Computed properties of Pb3S2I2 (C2/m)

The starting structure is a calculated one from the Alexandria database (agm003305280).

We optimised the atoms and lattice with plane-wave r2SCAN in our DFT code, keeping the symmetry. For comparison we relaxed it with the hybrid HSE06 (VASP), PBEsol (our DFT code) and r2SCAN+SOC (our DFT code).

Computing times, on virtual CPUs of a shared Intel Xeon server
Method | k-points | One run
r2SCAN (our DFT code) | 7×7×3 | 2 min on 1 CPU
PBEsol (our DFT code) | 7×7×3 | 80 s on 1 CPU
r2SCAN+SOC (our DFT code) | 7×7×3 | 2.3 min on 2 CPUs
SCAN+rVV10 (VASP) | 7×7×3 | not given
HISS (our DFT code) | 4×4×2 | 2.4 min on 1 CPU
HSE06 (VASP) | 4×4×2 | not given
RPA@r2SCAN (VASP) | n/a | not given
One run is the wall time to compute the 7-atom cell from scratch, at fixed geometry with those k-points, plus any analysis of its bands, orbitals and charges, which differs between methods. Semilocal runs correct the energies, forces and stresses of HISS (our DFT code) and HSE06 (VASP) for a coarse k-mesh, and a single run's time leaves them out. The RPA's time for a cell covers about twenty starts of its program, on the primitive cell and several k-meshes, which count as one run.

The formation energy's elemental references include the I2 molecule and the S8 molecule. The HSE06 k-mesh is coarse, which can put its gap about 0.05 eV off.

Property | Method and value
Band gap (eV) | r2SCAN gives 1.80, HSE06 gives 2.10, PBEsol gives 1.28, r2SCAN+SOC gives 1.22
Formation energy (eV/atom) | r2SCAN gives −0.782, HSE06 gives −0.658, PBEsol gives −0.658, r2SCAN+SOC gives −0.674
Volume per atom (Å³) | r2SCAN gives 35.74, HSE06 gives 36.14, PBEsol gives 33.80, r2SCAN+SOC gives 35.78
Harmonic-mean electron mass (m_e) | r2SCAN+SOC gives 0.285
Harmonic-mean hole mass (m_e) | r2SCAN gives 0.41, r2SCAN+SOC gives 0.34
Mean electronic permittivity | r2SCAN gives 7.35

In r2SCAN the gap is direct; the valence edge is mainly S p and Pb s; the conduction edge is mainly Pb p. The hybrid HISS in our DFT code disagrees on the harmonic-mean electron mass, giving 0.423 m_e.

At 0 K, r2SCAN finds a vibration that is very soft or unstable. The RPA's numerical error is about 5 meV per atom in a crystal with a clear gap and 15 in one without, or at times three times that, so it doesn't resolve smaller differences. In RPA@r2SCAN (VASP), at the r2SCAN geometry, this crystal's formation energy from the elements is −0.763 eV/atom.

The crystal is monoclinic (C2/m). Its primitive cell in POSCAR format:
Pb3S2I2
1.0
6.9917 -2.1453 -0.0329
6.9917 2.1453 -0.0329
-1.3408 0 8.3464
S I Pb
2 2 3
Direct
0.364 0.364 0.0693
0.636 0.636 0.9307
0.1178 0.1178 0.3617
0.8822 0.8822 0.6383
0 0 0
0.2361 0.2361 0.7859
0.7639 0.7639 0.2141